CuGeAl2Te5 (P3m1)

The starting structure is that of Ge2Sb2Te5 (P-3m1), with Sb replaced by Al and half of the Ge replaced by Cu in one ordered arrangement.

Method
We optimised the atoms and lattice with plane-wave rev-vdW-DF2 in VASP, keeping the symmetry.

Computing times, on virtual CPUs of a shared server
Method | k-points | One run
rev-vdW-DF2 (VASP) | 9×9×2 | not given
SCAN (GPAW) | 9×9×2 | 4.5 min on 6 CPUs
One run is the wall time to compute the 9-atom cell from scratch, at fixed geometry with those k-points, plus any analysis of its bands, orbitals and charges, which differs between methods.

A machine-learned potential finds that this structure, once disturbed, distorts and gains at least 63 meV per atom. The density of states is a broadened average over interpolated bands, and can be 20% or more from the value at the Fermi level itself.

Structure
data_CuGeAl2Te5
_symmetry_space_group_name_H-M 'P3m1'
_symmetry_Int_Tables_number 156
_cell_length_a 4.011
_cell_length_b 4.011
_cell_length_c 16.42
_cell_angle_alpha 90
_cell_angle_beta 90
_cell_angle_gamma 120
loop_
_atom_site_label
_atom_site_fract_x
_atom_site_fract_y
_atom_site_fract_z
Al1 0 0 0.6789
Al2 0 0 0.3149
Cu1 0.6667 0.3333 0.1073
Ge1 0.3333 0.6667 0.9045
Te1 0 0 0.0116
Te2 0.6667 0.3333 0.7905
Te3 0.3333 0.6667 0.1985
Te4 0.3333 0.6667 0.5925
Te5 0.6667 0.3333 0.4011

Properties
Formation energy (eV/atom): rev-vdW-DF2 gives −0.211
Volume per atom (Å³): rev-vdW-DF2 gives 25.42
Density of states at E_F (states/eV per atom): rev-vdW-DF2 gives 0.43

It has no band gap in rev-vdW-DF2, and the states at the Fermi level are mainly Te p. With 12×12×3 k-points in place of 9×9×2, rev-vdW-DF2 gives a density of states at E_F of 0.48 states/eV per atom.